Relaxed structures: KAsF6

Films of KAsF6 were cut with (001) or (010) faces. Each has the bulk's composition, and bare surfaces. Indices refer to the conventional cell of the ordered crystal (C2/m). The in-plane lattice was held at the bulk's, and all atoms relaxed.

The (001) surface of KAsF6 (C2/m), 12.6 Å film, relaxed in HSE06:
24
Lattice="5.5608 -0.0159 0 -0.0851 5.5602 0 0 0 24.1364" pbc="T T F"
F 5.303 0.239 6.652
F 0.307 3.44 6.934
F 2.04 5.195 6.934
As 0.571 4.912 7.806
K 3.446 2.073 7.969
F 0.931 0.814 8.709
F 4.674 4.603 8.709
F 1.47 4.024 9.012
F 3.177 2.339 10.734
F 3.776 0.019 11.293
F 5.504 1.768 11.293
As 3.971 1.555 12.068
K 1.148 4.343 12.068
F 2.437 1.341 12.844
F 4.165 3.09 12.844
F 4.764 0.771 13.402
F 0.825 4.661 15.124
F 1.449 2.312 15.428
F 3.182 4.066 15.428
K 4.495 1.037 16.168
As 1.724 3.773 16.33
F 0.255 3.491 17.202
F 1.988 5.246 17.202
F 2.638 2.871 17.485

The (001) surface of KAsF6 (C2/m), 12.6 Å film, relaxed in PBEsol:
24
Lattice="5.4751 0.0008 0 -0.0673 5.4747 0 0 0 24.1364" pbc="T T F"
F 5.145 0.326 6.591
F 0.258 3.402 6.881
F 2.009 5.175 6.881
As 0.525 4.89 7.758
K 3.367 2.083 7.968
F 0.866 0.893 8.67
F 4.526 4.598 8.67
F 1.431 3.995 8.981
F 3.089 2.357 10.747
F 3.705 0.004 11.263
F 5.449 1.77 11.263
As 3.914 1.543 12.068
K 1.143 4.28 12.068
F 2.379 1.315 12.873
F 4.123 3.081 12.873
F 4.739 0.728 13.39
F 0.855 4.564 15.155
F 1.487 2.192 15.466
F 3.235 3.962 15.466
K 4.461 1.002 16.169
As 1.761 3.669 16.378
F 0.276 3.384 17.255
F 2.027 5.157 17.255
F 2.683 2.759 17.545

The (001) surface of KAsF6 (C2/m), 12.6 Å film, relaxed in r2SCAN:
24
Lattice="5.363 0.0664 0 -0.0003 5.3634 0 0 0 24.1364" pbc="T T F"
F 5.068 0.358 6.608
F 0.346 3.288 7.012
F 2.079 5.043 7.012
As 0.571 4.799 7.838
K 3.298 2.105 8.005
F 0.809 0.936 8.696
F 4.436 4.609 8.696
F 1.422 3.959 9.118
F 3.031 2.37 10.759
F 0.012 1.718 11.265
F 3.645 5.397 11.265
As 3.852 1.558 12.068
K 1.171 4.207 12.068
F 2.33 1.332 12.872
F 4.059 3.084 12.872
F 4.674 0.747 13.377
F 0.919 4.455 15.018
F 1.533 2.114 15.441
F 3.268 3.871 15.441
K 4.406 1.011 16.132
As 1.771 3.614 16.299
F 0.262 3.371 17.124
F 1.996 5.126 17.124
F 2.637 2.759 17.528
